Relaxed structures: TiSn3S7Te

In TiSn3S7Te, every Ti atom was replaced by V, Ge, Zr or Mo. Each began in the structure of TiSn3S7Te, and the atoms and the lattice relaxed within its symmetry.

ZrSn3S7Te (R3m), held on the lattice of TiSn3S7Te, relaxed in PBE (VASP):
{"group": "R3m", "cell": {"a": 7.682, "c": 17.482}, "sites": [["S", "3a", 0, 0, 0.8761], ["S", "9b", 0.013, 0.5065, 0.377], ["S", "9b", 0.1745, 0.349, 0.2098], ["Sn", "9b", 0.1695, 0.339, 0.46], ["Te", "3a", 0, 0, 0.3554], ["Zr", "3a", 0, 0, 0.628]]}
